Relaxed structures: Mn3Ge

In Mn3Ge, one Ge atom in 6 was replaced by Co or Ni. All runs used one cell of 24 atoms, in which the atoms and the lattice relaxed.

Mn3Ge (P63/mmc), spin-polarized, relaxed in r2SCAN:
{"group": "P6_3/mmc", "cell": {"a": 5.442, "c": 4.382}, "sites": [["Ge", "2d", "1/3", "2/3", 0.75], ["Mn", "6h", 0.169, 0.338, 0.25]]}

Co substituting for Ge in Mn3Ge (P63/mmc), 1 in 6, spin-polarized, relaxed in PBEsol:
{"group": "R32", "cell": {"a": 8.685, "c": 12.283}, "sites": [["Co", "3b", 0, 0, 0.5], ["Ge", "6c", 0, 0, 0.1688], ["Ge", "9d", 0, 0.3331, 0], ["Mn", "9d", 0, 0.8274, 0], ["Mn", "9e", 0, 0.5071, 0.5], ["Mn", "18f", 0.0006, 0.832, 0.339], ["Mn", "18f", 0.0087, 0.5037, 0.1658]]}

Co substituting for Ge in Mn3Ge (P63/mmc), 1 in 6, spin-polarized, relaxed in r2SCAN (second run):
{"group": "R32", "cell": {"a": 9.513, "c": 13.219}, "sites": [["Co", "3a", 0, 0, 0], ["Ge", "6c", 0, 0, 0.3345], ["Ge", "9e", 0, 0.3309, 0.5], ["Mn", "9d", 0, 0.4983, 0], ["Mn", "9e", 0, 0.8349, 0.5], ["Mn", "18f", 0.0026, 0.8374, 0.8359], ["Mn", "18f", 0.0046, 0.4995, 0.6672]]}

Ni substituting for Ge in Mn3Ge (P63/mmc), 1 in 6, spin-polarized, relaxed in PBEsol:
{"group": "R32", "cell": {"a": 8.718, "c": 12.222}, "sites": [["Ge", "6c", 0, 0, 0.1679], ["Ge", "9d", 0, 0.3346, 0], ["Mn", "9d", 0, 0.8263, 0], ["Mn", "9e", 0, 0.5061, 0.5], ["Mn", "18f", 0, 0.8312, 0.3379], ["Mn", "18f", 0.0051, 0.5081, 0.166], ["Ni", "3b", 0, 0, 0.5]]}

Ni substituting for Ge in Mn3Ge (P63/mmc), 1 in 6, spin-polarized, relaxed in r2SCAN (second run):
{"group": "R32", "cell": {"a": 9.521, "c": 13.212}, "sites": [["Ge", "6c", 0, 0, 0.334], ["Ge", "9e", 0, 0.3313, 0.5], ["Mn", "9d", 0, 0.4997, 0], ["Mn", "9e", 0, 0.8355, 0.5], ["Mn", "18f", 0.0019, 0.4971, 0.6672], ["Mn", "18f", 0.002, 0.8365, 0.8363], ["Ni", "3a", 0, 0, 0]]}
